Crystal record: La2Sc3LuO9 (P3m1)

La2Sc3LuO9 was derived from La2Y3LuO9 (P3m1; itself made from La2O3 by substitution) by replacing Y by Sc.

Method
We optimised the atoms and lattice with plane-wave HSE06 in VASP, keeping the symmetry. For comparison we relaxed it with r2SCAN (VASP) and the machine-learned potential SevenNet-0.

Computing times, on virtual CPUs of a shared Intel Xeon server
Method | k-points | One run
HSE06 (VASP) | 5×5×1 | 27 min on 16 CPUs
r2SCAN (VASP) | 8×8×2 | 2.9 min on 6 CPUs
HSEsol (VASP) | 4×4×1 | 5.1 min on 16 CPUs
HSE06+BSE (VASP) | 7×7×1 | 16 min on 16 CPUs
SevenNet-0 | n/a | under 1 s on 1 CPU
One run is the wall time to compute the 15-atom cell from scratch, at fixed geometry with those k-points, plus any analysis of its bands, orbitals and charges, which differs between methods. Semilocal runs correct the energies, forces and stresses of HSE06 (VASP) for a coarse k-mesh, and a single run's time leaves them out. The time of a method with +BSE in its name includes its semilocal bands and screening, but not the run whose gap it borrows.

A machine-learned potential finds that this structure, once disturbed, distorts and gains at least 33 meV per atom. The HSE06 k-mesh is coarse, which can put its gap about 0.05 eV off.

Structure
The crystal is trigonal (P3m1). Its primitive cell in extended XYZ format, in Å:
15
Lattice="1.8117 0 3.1379 -3.6233 0 0 0 -17.2983 0" pbc="T T T"
O 0 -1.918 2.092
O -1.812 -3.738 1.046
O 0 -16.817 0
O 0 -8.194 2.092
O -1.812 -9.841 1.046
O 0 -6.174 0
O 0 -13.373 2.092
O -1.812 -14.971 1.046
O 0 -11.622 0
Sc 0 -10.284 2.092
Sc 0 -15.42 2.092
Sc -1.812 -12.873 1.046
La 0 -4.503 2.092
La -1.812 -1.078 1.046
Lu -1.812 -7.58 1.046

La has 7 O at 2.23 to 2.68 Å; Lu has 7 O at 2.18 to 2.52 Å; Sc has 7 O at 2.05 to 2.52 Å.

Properties
Property | HSE06 | r2SCAN | SevenNet-0
Band gap (eV) | 4.98 | 3.73 | n/a
Formation energy (eV/atom) | −3.514 | −3.662 | −3.404
Volume per atom (Å³) | 13.11 | 13.13 | 13.18
Harmonic-mean electron mass (m_e) | n/a | 1.635 | n/a
Harmonic-mean hole mass (m_e) | n/a | 7.41 | n/a

In HSE06 the gap is direct. mBJ in the program VASP has no result, as it failed a test of convergence. Excitons were added by the Bethe-Salpeter equation (HSE06+BSE, in VASP), on r2SCAN bands moved rigidly to the gap of HSE06. The equation's k-mesh and limited bands can put its refractive index 5% off, or 10% near the absorption edge. HSE06's gap is often 1 to 3 eV too narrow in a wide-gap crystal, and about 1 eV in a thin film, which puts the excitons too low by as much, and an index up to 15% too high. In HSE06+BSE, the mean refractive index at 589 nm is 2.15.

Stability
At 0 K, SevenNet-0 finds it unstable against strain.